Relaxed structures: Y6TaNbO14

Biaxial strain was applied to Y6TaNbO14 in the (010) plane. Positive strain is tensile. Indices refer to the conventional cell of the ordered crystal (C2/m). The atoms and the rest of the lattice relaxed, so that the only stress is the imposed one.

Y6TaNbO14 (C2/m), -1.5% biaxial strain in the (010) plane, relaxed in PBE (VASP):
{"group": "C2/m", "cell": {"a": 10.38, "b": 7.545, "c": 7.396, "beta": 90.02}, "sites": [["Nb", "2a", 0, 0, 0], ["O", "4i", 0.0698, 0, 0.7498], ["O", "4i", 0.1309, 0.5, 0.7501], ["O", "4i", 0.1385, 0.5, 0.2495], ["O", "8j", 0.1245, 0.1955, 0.0338], ["O", "8j", 0.1249, 0.1963, 0.4658], ["Ta", "2c", 0, 0, 0.5], ["Y", "2b", 0, 0.5, 0], ["Y", "2d", 0, 0.5, 0.5], ["Y", "8j", 0.2319, 0.2318, 0.75]]}

Y6TaNbO14 (C2/m), -0.75% biaxial strain in the (010) plane, relaxed in PBE (VASP):
{"group": "C2/m", "cell": {"a": 10.459, "b": 7.494, "c": 7.452, "beta": 90.02}, "sites": [["Nb", "2a", 0, 0, 0], ["O", "4i", 0.0684, 0, 0.7497], ["O", "4i", 0.1299, 0.5, 0.7501], ["O", "4i", 0.1383, 0.5, 0.2495], ["O", "8j", 0.1246, 0.196, 0.0331], ["O", "8j", 0.1249, 0.1969, 0.4665], ["Ta", "2c", 0, 0, 0.5], ["Y", "2b", 0, 0.5, 0], ["Y", "2d", 0, 0.5, 0.5], ["Y", "8j", 0.2324, 0.2322, 0.75]]}

Y6TaNbO14 (C2/m), +0.75% biaxial strain in the (010) plane, relaxed in PBE (VASP):
{"group": "C2/m", "cell": {"a": 10.617, "b": 7.402, "c": 7.565, "beta": 90.02}, "sites": [["Nb", "2a", 0, 0, 0], ["O", "4i", 0.0658, 0, 0.7496], ["O", "4i", 0.1281, 0.5, 0.7501], ["O", "4i", 0.1382, 0.5, 0.2493], ["O", "8j", 0.1245, 0.1969, 0.0318], ["O", "8j", 0.1249, 0.1979, 0.4678], ["Ta", "2c", 0, 0, 0.5], ["Y", "2b", 0, 0.5, 0], ["Y", "2d", 0, 0.5, 0.5], ["Y", "8j", 0.2334, 0.233, 0.7499]]}

Y6TaNbO14 (C2/m), +1.5% biaxial strain in the (010) plane, relaxed in PBE (VASP):
{"group": "C2/m", "cell": {"a": 10.697, "b": 7.359, "c": 7.621, "beta": 90.02}, "sites": [["Nb", "2a", 0, 0, 0], ["O", "4i", 0.0647, 0, 0.7494], ["O", "4i", 0.1272, 0.5, 0.7501], ["O", "4i", 0.1383, 0.5, 0.2493], ["O", "8j", 0.1244, 0.1974, 0.0313], ["O", "8j", 0.1248, 0.1984, 0.4683], ["Ta", "2c", 0, 0, 0.5], ["Y", "2b", 0, 0.5, 0], ["Y", "2d", 0, 0.5, 0.5], ["Y", "8j", 0.2338, 0.2334, 0.7498]]}

Y6TaNbO14 (C2/m), +1.5% biaxial strain in the (010) plane, other dimensions held, relaxed in PBE (VASP):
{"group": "C2/m", "cell": {"a": 10.697, "b": 7.447, "c": 7.621, "beta": 90.02}, "sites": [["Nb", "2a", 0, 0, 0], ["O", "4i", 0.0646, 0, 0.7495], ["O", "4i", 0.1275, 0.5, 0.7501], ["O", "4i", 0.1391, 0.5, 0.2493], ["O", "8j", 0.1244, 0.196, 0.0316], ["O", "8j", 0.1247, 0.197, 0.468], ["Ta", "2c", 0, 0, 0.5], ["Y", "2b", 0, 0.5, 0], ["Y", "2d", 0, 0.5, 0.5], ["Y", "8j", 0.2339, 0.2333, 0.7498]]}
